Relaxed structures: KNbO3

In KNbO3, one O atom in 18 (6-fold site) was replaced by C or Si. All runs used one cell of 30 atoms, in which the atoms and the lattice relaxed.

C substituting for O (6-fold site) in KNbO3 (Amm2), 1 in 18, spin-polarized, relaxed in r2SCAN:
30
Lattice="3.9671 0.0033 -5.7917 3.9671 -0.0033 5.7917 0 -8.6585 -2.8909" pbc="T T T"
O 3.967 -8.644 -5.898
O 3.965 -2.918 -5.851
K 3.958 -5.744 -5.756
Nb 1.984 -8.654 -5.65
O 5.951 -7.218 -4.454
O 1.984 -7.259 -4.437
O 3.974 -5.781 -2.981
K 0.006 -8.631 -2.875
K 3.962 -8.631 -2.875
K 3.953 -2.893 -2.861
Nb 1.984 -5.688 -2.832
Nb 5.951 -5.773 -2.743
O 1.984 -7.214 -1.606
O 5.951 -7.217 -1.546
O 1.984 -4.365 -1.52
O 5.951 -4.403 -1.495
C 5.951 -1.48 -1.541
O 1.984 -1.419 -1.536
O 3.967 -8.647 -0.106
O 3.969 -2.921 -0.06
Nb 1.984 -8.489 -0.015
K 3.976 -5.748 0.036
Nb 5.951 -2.872 0.144
Nb 1.984 -2.888 0.15
O 1.984 -1.465 1.336
O 5.951 -4.42 1.403
O 1.984 -4.291 1.392
O 5.951 -1.504 1.392
O 3.96 -5.785 2.811
K 3.981 -2.897 2.931

C substituting for O (6-fold site) in KNbO3 (Amm2), 1 in 18, spin-polarized, relaxed in PBEsol:
30
Lattice="3.9635 0.0097 -5.7504 3.9635 -0.0097 5.7504 0 -8.6024 -2.8607" pbc="T T T"
O 3.964 -8.589 -5.835
O 3.961 -2.886 -5.806
K 3.956 -5.706 -5.713
Nb 1.982 -8.594 -5.614
O 1.982 -7.199 -4.387
O 5.945 -7.165 -4.397
O 3.97 -5.74 -2.948
K 0.004 -8.576 -2.847
K 3.959 -8.576 -2.847
Nb 1.982 -5.658 -2.816
K 3.949 -2.873 -2.844
Nb 5.945 -5.735 -2.734
O 1.982 -7.176 -1.588
O 5.945 -7.175 -1.514
O 5.945 -4.357 -1.476
O 1.982 -4.325 -1.496
C 5.945 -1.475 -1.533
O 1.982 -1.417 -1.514
O 3.963 -8.598 -0.084
O 3.966 -2.896 -0.056
Nb 1.982 -8.451 -0.01
K 3.971 -5.715 0.038
Nb 1.982 -2.871 0.134
Nb 5.945 -2.859 0.13
O 1.982 -1.45 1.343
O 5.945 -4.4 1.391
O 1.982 -4.276 1.39
O 5.945 -1.481 1.387
O 3.957 -5.75 2.803
K 3.978 -2.882 2.907

Si substituting for O (6-fold site) in KNbO3 (Amm2), 1 in 18, spin-polarized, relaxed in r2SCAN:
30
Lattice="3.9522 0.2198 -5.9635 3.9522 -0.2198 5.9635 0 -8.84 -2.6537" pbc="T T T"
O 3.936 -8.546 -5.898
O 3.955 -2.924 -5.827
K 3.917 -5.739 -5.686
Nb 1.976 -8.71 -5.54
O 5.928 -7.126 -4.433
O 1.976 -7.269 -4.33
O 1.976 -4.408 -4.276
O 5.928 -4.152 -4.236
O 3.952 -5.85 -2.871
K 3.789 -3.041 -2.771
Nb 1.976 -5.835 -2.679
K 0.1 -8.791 -2.635
K 3.853 -8.791 -2.635
Nb 5.928 -5.922 -2.578
O 1.976 -1.224 -1.672
Si 5.928 -1.473 -1.565
O 5.928 -7.385 -1.48
O 1.976 -7.32 -1.466
O 1.976 -4.48 -1.353
O 5.928 -4.606 -1.266
O 3.968 -8.766 0.065
O 3.95 -3.144 0.136
Nb 1.976 -8.619 0.185
K 3.987 -5.958 0.278
Nb 5.928 -3.153 0.417
Nb 1.976 -3.111 0.407
O 1.976 -1.505 1.323
O 5.928 -1.69 1.548
O 3.952 -6.07 3.092
K 4.115 -3.261 3.192

Si substituting for O (6-fold site) in KNbO3 (Amm2), 1 in 18, spin-polarized, relaxed in PBEsol:
30
Lattice="3.9529 0.2116 -5.904 3.9529 -0.2116 5.904 0 -8.7744 -2.6369" pbc="T T T"
O 3.938 -8.5 -5.825
O 3.954 -2.893 -5.771
K 3.921 -5.701 -5.645
Nb 1.976 -8.658 -5.503
O 5.929 -7.074 -4.378
O 1.976 -7.211 -4.284
O 1.976 -4.397 -4.235
O 5.929 -4.133 -4.198
O 3.954 -5.808 -2.836
K 3.792 -3.014 -2.757
Nb 1.976 -5.783 -2.685
K 0.09 -8.726 -2.627
K 3.863 -8.726 -2.627
Nb 5.929 -5.881 -2.572
Si 5.929 -1.474 -1.563
O 1.976 -1.24 -1.635
O 1.976 -7.284 -1.457
O 5.929 -7.342 -1.454
O 5.929 -4.558 -1.251
O 1.976 -4.433 -1.336
O 3.967 -8.712 0.079
Nb 1.976 -8.545 0.149
O 3.952 -3.104 0.133
K 3.985 -5.912 0.259
Nb 1.976 -3.079 0.378
Nb 5.929 -3.127 0.387
O 1.976 -1.483 1.328
O 5.929 -1.657 1.529
O 3.952 -6.02 3.068
K 4.114 -3.225 3.147

Si substituting for O (6-fold site) in KNbO3 (Amm2), 1 in 18, spin-polarized, relaxed in r2SCAN+rVV10:
30
Lattice="3.9525 0.2211 -5.921 3.9525 -0.2211 5.921 0 -8.7826 -2.6307" pbc="T T T"
O 3.935 -8.495 -5.838
O 3.953 -2.894 -5.78
K 3.923 -5.702 -5.654
Nb 1.976 -8.668 -5.496
O 5.929 -7.072 -4.387
O 1.976 -7.217 -4.284
O 1.976 -4.394 -4.243
O 5.929 -4.126 -4.209
O 3.954 -5.811 -2.84
K 3.793 -3.017 -2.764
Nb 1.976 -5.795 -2.673
K 0.095 -8.733 -2.616
K 3.858 -8.733 -2.616
Nb 5.929 -5.889 -2.565
Si 5.929 -1.469 -1.555
O 1.976 -1.237 -1.637
O 5.929 -7.346 -1.454
O 1.976 -7.277 -1.448
O 1.976 -4.434 -1.338
O 5.929 -4.566 -1.248
O 3.97 -8.716 0.083
O 3.952 -3.115 0.141
Nb 1.976 -8.57 0.179
K 3.983 -5.923 0.267
Nb 1.976 -3.085 0.387
Nb 5.929 -3.137 0.401
O 1.976 -1.478 1.315
O 5.929 -1.67 1.545
O 3.951 -6.032 3.081
K 4.112 -3.238 3.157
